Relaxed structures: NbMnRuIr

Films of NbMnRuIr with (110) faces were cut to different thicknesses. Each has the bulk's composition, and bare surfaces. The in-plane lattice was held at the bulk's, and all atoms relaxed.

NbMnRuIr (F-43m), spin-polarized, relaxed in PBEsol:
{"group": "F-43m", "cell": {"a": 6.163}, "sites": [["Ir", "4d", 0.25, 0.25, 0.75], ["Mn", "4b", 0, 0, 0.5], ["Nb", "4a", 0, 0, 0], ["Ru", "4c", 0.25, 0.25, 0.25]]}

The (110) surface of NbMnRuIr (F-43m), 4.4 Å film, spin-polarized, relaxed in PBEsol:
8
Lattice="6.1629 0 0 0 4.3578 0 0 0 15.1789" pbc="T T F"
Mn 0.001 2.179 6.398
Nb 3.01 2.179 6.482
Ir 1.49 0 6.65
Ru 4.743 0 6.683
Ru 1.662 2.179 8.496
Ir 4.572 2.179 8.529
Nb 6.091 0 8.697
Mn 3.083 0 8.781

The (110) surface of NbMnRuIr (F-43m), 4.4 Å film, spin-polarized, relaxed in r2SCAN:
8
Lattice="6.221 0 0 0 4.3989 0 0 0 15.1789" pbc="T T F"
Mn 0.011 2.199 6.279
Ir 1.542 0 6.629
Ru 4.717 0 6.648
Nb 3.062 2.199 6.579
Ru 1.606 2.199 8.531
Nb 6.172 0 8.6
Ir 4.653 2.199 8.55
Mn 3.121 0 8.9

The (110) surface of NbMnRuIr (F-43m), 6.5 Å film, spin-polarized, relaxed in PBEsol:
12
Lattice="6.1629 0 0 0 4.3578 0 0 0 17.3578" pbc="T T F"
Mn 0 2.179 6.361
Nb 3.059 2.179 6.501
Ir 1.557 0 6.657
Ru 4.615 0 6.666
Mn 3.108 0 8.679
Nb 6.15 0 8.679
Ru 1.569 2.179 8.679
Ir 4.607 2.179 8.679
Ir 1.557 0 10.701
Ru 4.615 0 10.692
Nb 3.059 2.179 10.857
Mn 0 2.179 10.996

The (110) surface of NbMnRuIr (F-43m), 6.5 Å film, spin-polarized, relaxed in r2SCAN:
12
Lattice="6.221 0 0 0 4.3989 0 0 0 17.3578" pbc="T T F"
Mn 0.008 2.199 6.268
Nb 3.077 2.199 6.541
Ir 1.574 0 6.635
Ru 4.661 0 6.631
Mn 3.138 0 8.679
Nb 6.208 0 8.679
Ru 1.551 2.199 8.679
Ir 4.68 2.199 8.679
Ir 1.574 0 10.723
Ru 4.661 0 10.727
Nb 3.077 2.199 10.816
Mn 0.008 2.199 11.09

The (110) surface of NbMnRuIr (F-43m), 8.7 Å film, spin-polarized, relaxed in PBEsol:
16
Lattice="6.1629 0 0 0 4.3578 0 0 0 19.5367" pbc="T T F"
Mn 6.158 2.179 6.333
Nb 3.055 2.179 6.428
Ir 1.533 0 6.68
Ru 4.636 0 6.702
Ru 1.569 2.179 8.607
Ir 4.611 2.179 8.607
Mn 3.093 0 8.71
Nb 6.16 0 8.735
Mn 0.012 2.179 10.827
Nb 3.078 2.179 10.802
Ir 1.53 0 10.929
Ru 4.65 0 10.929
Ru 1.554 2.179 12.835
Ir 4.614 2.179 12.857
Nb 6.137 0 13.109
Mn 3.076 0 13.203

The (110) surface of NbMnRuIr (F-43m), 8.7 Å film, spin-polarized, relaxed in r2SCAN:
16
Lattice="6.221 0 0 0 4.3989 0 0 0 19.5367" pbc="T T F"
Mn 0.012 2.199 6.242
Nb 3.076 2.199 6.495
Ir 1.549 0 6.633
Ru 4.682 0 6.64
Ru 1.559 2.199 8.632
Ir 4.673 2.199 8.629
Mn 3.118 0 8.695
Nb 6.214 0 8.672
Mn 0.008 2.199 10.842
Ir 1.562 0 10.907
Ru 4.67 0 10.905
Nb 3.104 2.199 10.864
Ru 1.572 2.199 12.896
Ir 4.66 2.199 12.904
Nb 6.186 0 13.042
Mn 3.123 0 13.294
